TaW3Te8 (P-6m2)

TaW3Te8 was built from TaW3Se8 (P-6m2; itself made from WSe2 by substitution) by replacing Se by Te.

The geometry is from r2SCAN+rVV10 (VASP, 450 eV cutoff) under symmetry constraints. Single-point runs followed with the hybrid HSE06 (VASP) and the hybrid HSEsol (VASP). Values from rev-vdW-DF2 (VASP) follow a separate relaxation.

Computing times, on virtual CPUs of a shared Intel Xeon server
Method | k-points | One run
r2SCAN+rVV10 (VASP) | 9×9×1 | not given
rev-vdW-DF2 (VASP) | 9×9×1 | not given
r2SCAN (GPAW) | 9×9×1 | 2.9 min on 4 CPUs
HSE06 (VASP) | 8×8×1 | not given
HSEsol (VASP) | 8×8×1 | not given
One run is the wall time to compute the 12-atom cell from scratch, at fixed geometry with those k-points, plus any analysis of its bands, orbitals and charges, which differs between methods. HSE06 (VASP) takes its exact exchange from every second k-point along each axis. HSEsol (VASP) takes its exact exchange from every second k-point along each axis.

HSE06 tends to make a metal's bands too wide and its moments too large, so a GGA is often nearer to measurement. HSEsol tends to make a metal's bands too wide and its moments too large, so a GGA is often nearer to measurement. HSEsol is HSE06's screened hybrid on PBEsol in place of PBE. The density of states is a broadened average over interpolated bands, and can be 20% or more from the value at the Fermi level itself.

Hexagonal, P-6m2 (No. 187), with a = 3.582 Å, c = 28.348 Å
Te 2i (2/3, 1/3, 0.3128), 2g (0, 0, 0.0630), 2i (2/3, 1/3, 0.1867), 2g (0, 0, 0.4346)
Ta 1f (2/3, 1/3, 1/2)
W 2g (0, 0, 0.2498), 1e (2/3, 1/3, 0)

Property | r2SCAN+rVV10 | HSE06 | rev-vdW-DF2 | HSEsol
Formation energy (eV/atom) | −0.150 | n/a | −0.110 | n/a
Volume per atom (Å³) | 26.24 | n/a | 25.82 | n/a
Density of states within 0.4 eV of E_F (states/eV per atom) | 0.25 | 0.18 | 0.32 | 0.18

It has no band gap in r2SCAN+rVV10, and the states at the Fermi level are mainly Ta d and Te p. It has none in HSE06 or HSEsol either. With 13×13×2 k-points in place of 9×9×1, r2SCAN+rVV10 gives a density of states within 0.4 eV of E_F of 0.27 states/eV per atom.